Relaxed structures: LaNiO6I

In LaNiO6I, every I atom was replaced by Cl or Br. Each began in the structure of LaNiO6I, and the atoms and the lattice relaxed within its symmetry.

LaNiO6I (P312), spin-polarized, relaxed in PBEsol (our DFT code):
{"group": "P312", "cell": {"a": 5.176, "c": 5.15}, "sites": [["I", "1f", "2/3", "1/3", 0.5], ["La", "1a", 0, 0, 0], ["Ni", "1d", "1/3", "2/3", 0.5], ["O", "6l", 0.3774, 0.0182, 0.7099]]}

LaNiO6I (P312), spin-polarized, relaxed in r2SCAN (our DFT code):
{"group": "P312", "cell": {"a": 5.194, "c": 5.176}, "sites": [["I", "1f", "2/3", "1/3", 0.5], ["La", "1a", 0, 0, 0], ["Ni", "1d", "1/3", "2/3", 0.5], ["O", "6l", 0.3807, 0.0239, 0.7078]]}

LaNiO6I (P312), spin-polarized, relaxed in r2SCAN+rVV10 (our DFT code):
{"group": "P312", "cell": {"a": 5.181, "c": 5.151}, "sites": [["I", "1f", "2/3", "1/3", 0.5], ["La", "1a", 0, 0, 0], ["Ni", "1d", "1/3", "2/3", 0.5], ["O", "6l", 0.3807, 0.0233, 0.7088]]}

LaNiO6I (P312), spin-polarized, relaxed in mBEEF (VASP):
{"group": "P312", "cell": {"a": 5.207, "c": 5.154}, "sites": [["I", "1f", "2/3", "1/3", 0.5], ["La", "1a", 0, 0, 0], ["Ni", "1d", "1/3", "2/3", 0.5], ["O", "6l", 0.3811, 0.0263, 0.7079]]}

LaNiO6I (P312), spin-polarized, relaxed in HISS (our DFT code):
{"group": "P312", "cell": {"a": 5.176, "c": 5.145}, "sites": [["I", "1f", "2/3", "1/3", 0.5], ["La", "1a", 0, 0, 0], ["Ni", "1d", "1/3", "2/3", 0.5], ["O", "6l", 0.3832, 0.0295, 0.7052]]}

LaNiO6I (P312), spin-polarized, relaxed in BLYP (SIESTA):
{"group": "P312", "cell": {"a": 5.381, "c": 5.295}, "sites": [["I", "1f", "2/3", "1/3", 0.5], ["La", "1a", 0, 0, 0], ["Ni", "1d", "1/3", "2/3", 0.5], ["O", "6l", 0.3717, 0.0045, 0.7143]]}

LaNiO6Cl (P312), spin-polarized, not the ground state, relaxed in PBEsol (our DFT code):
{"group": "P312", "cell": {"a": 4.929, "c": 5.021}, "sites": [["Cl", "1f", "2/3", "1/3", 0.5], ["La", "1a", 0, 0, 0], ["Ni", "1d", "1/3", "2/3", 0.5], ["O", "6l", 0.395, 0.0415, 0.6966]]}

LaNiO6Cl (P312), spin-polarized, not the ground state, relaxed in r2SCAN (our DFT code):
{"group": "P312", "cell": {"a": 4.952, "c": 5.037}, "sites": [["Cl", "1f", "2/3", "1/3", 0.5], ["La", "1a", 0, 0, 0], ["Ni", "1d", "1/3", "2/3", 0.5], ["O", "6l", 0.3978, 0.0472, 0.6945]]}

LaNiO6Cl (P312), spin-polarized, not the ground state, relaxed in r2SCAN+rVV10 (our DFT code):
{"group": "P312", "cell": {"a": 4.939, "c": 5.016}, "sites": [["Cl", "1f", "2/3", "1/3", 0.5], ["La", "1a", 0, 0, 0], ["Ni", "1d", "1/3", "2/3", 0.5], ["O", "6l", 0.3977, 0.0468, 0.6953]]}

LaNiO6Cl (P312), spin-polarized, not the ground state, relaxed in mBEEF (VASP):
{"group": "P312", "cell": {"a": 4.967, "c": 4.996}, "sites": [["Cl", "1f", "2/3", "1/3", 0.5], ["La", "1a", 0, 0, 0], ["Ni", "1d", "1/3", "2/3", 0.5], ["O", "6l", 0.3998, 0.0512, 0.6944]]}

LaNiO6Cl (P312), spin-polarized, not the ground state, relaxed in HISS (our DFT code):
{"group": "P312", "cell": {"a": 4.931, "c": 4.969}, "sites": [["Cl", "1f", "2/3", "1/3", 0.5], ["La", "1a", 0, 0, 0], ["Ni", "1d", "1/3", "2/3", 0.5], ["O", "6l", 0.4029, 0.0571, 0.6907]]}

LaNiO6Cl (P312), spin-polarized, not the ground state, relaxed in BLYP (SIESTA) (doubtful):
{"group": "P312", "cell": {"a": 5.143, "c": 5.274}, "sites": [["Cl", "1f", "2/3", "1/3", 0.5], ["La", "1a", 0, 0, 0], ["Ni", "1d", "1/3", "2/3", 0.5], ["O", "6l", 0.0171, 0.3877, 0.7103]]}

LaNiO6Br (P312), spin-polarized, not the ground state, relaxed in PBEsol (our DFT code) (doubtful: two programs disagree under PBEsol):
{"group": "P312", "cell": {"a": 5.046, "c": 5.116}, "sites": [["Br", "1f", "2/3", "1/3", 0.5], ["La", "1a", 0, 0, 0], ["Ni", "1d", "1/3", "2/3", 0.5], ["O", "6l", 0.3831, 0.0218, 0.7049]]}

LaNiO6Br (P312), spin-polarized, not the ground state, relaxed in r2SCAN (our DFT code) (doubtful: two programs disagree under PBEsol):
{"group": "P312", "cell": {"a": 5.064, "c": 5.128}, "sites": [["Br", "1f", "2/3", "1/3", 0.5], ["La", "1a", 0, 0, 0], ["Ni", "1d", "1/3", "2/3", 0.5], ["O", "6l", 0.3879, 0.031, 0.7024]]}

LaNiO6Br (P312), spin-polarized, not the ground state, relaxed in r2SCAN+rVV10 (our DFT code):
{"group": "P312", "cell": {"a": 5.051, "c": 5.106}, "sites": [["Br", "1f", "2/3", "1/3", 0.5], ["La", "1a", 0, 0, 0], ["Ni", "1d", "1/3", "2/3", 0.5], ["O", "6l", 0.3878, 0.0306, 0.7033]]}

LaNiO6Br (P312), spin-polarized, not the ground state, relaxed in mBEEF (VASP):
{"group": "P312", "cell": {"a": 5.083, "c": 5.104}, "sites": [["Br", "1f", "2/3", "1/3", 0.5], ["La", "1a", 0, 0, 0], ["Ni", "1d", "1/3", "2/3", 0.5], ["O", "6l", 0.3884, 0.0334, 0.7029]]}

LaNiO6Br (P312), spin-polarized, not the ground state, relaxed in HISS (our DFT code):
{"group": "P312", "cell": {"a": 5.045, "c": 5.067}, "sites": [["Br", "1f", "2/3", "1/3", 0.5], ["La", "1a", 0, 0, 0], ["Ni", "1d", "1/3", "2/3", 0.5], ["O", "6l", 0.393, 0.0421, 0.6985]]}

LaNiO6Br (P312), spin-polarized, not the ground state, relaxed in BLYP (SIESTA) (doubtful):
{"group": "P312", "cell": {"a": 5.245, "c": 5.274}, "sites": [["Br", "1f", "2/3", "1/3", 0.5], ["La", "1a", 0, 0, 0], ["Ni", "1d", "1/3", "2/3", 0.5], ["O", "6l", 0.0245, 0.3869, 0.712]]}

LaNiO6Br (P312), held on the lattice of LaNiO6I, spin-polarized, relaxed in HSE06 (our DFT code):
{"group": "P312", "cell": {"a": 5.197, "c": 5.156}, "sites": [["Br", "1f", "2/3", "1/3", 0.5], ["La", "1a", 0, 0, 0], ["Ni", "1d", "1/3", "2/3", 0.5], ["O", "6l", 0.3929, 0.0419, 0.6981]]}

LaNiO6Br (P312), held on the lattice of LaNiO6I, spin-polarized, relaxed in PBEsol (our DFT code):
{"group": "P312", "cell": {"a": 5.176, "c": 5.15}, "sites": [["Br", "1f", "2/3", "1/3", 0.5], ["La", "1a", 0, 0, 0], ["Ni", "1d", "1/3", "2/3", 0.5], ["O", "6l", 0.3834, 0.0213, 0.7031]]}

LaNiO6Br (P312), held on the lattice of LaNiO6I, spin-polarized, relaxed in r2SCAN (our DFT code):
{"group": "P312", "cell": {"a": 5.194, "c": 5.175}, "sites": [["Br", "1f", "2/3", "1/3", 0.5], ["La", "1a", 0, 0, 0], ["Ni", "1d", "1/3", "2/3", 0.5], ["O", "6l", 0.3896, 0.0337, 0.7005]]}

LaNiO6Br (P312), held on the lattice of LaNiO6I, spin-polarized, relaxed in r2SCAN+rVV10 (our DFT code):
{"group": "P312", "cell": {"a": 5.181, "c": 5.151}, "sites": [["Br", "1f", "2/3", "1/3", 0.5], ["La", "1a", 0, 0, 0], ["Ni", "1d", "1/3", "2/3", 0.5], ["O", "6l", 0.3895, 0.0332, 0.7013]]}

LaNiO6Br (P312), held on the lattice of LaNiO6I, spin-polarized, relaxed in HISS (our DFT code):
{"group": "P312", "cell": {"a": 5.176, "c": 5.145}, "sites": [["Br", "1f", "2/3", "1/3", 0.5], ["La", "1a", 0, 0, 0], ["Ni", "1d", "1/3", "2/3", 0.5], ["O", "6l", 0.3952, 0.0454, 0.6958]]}
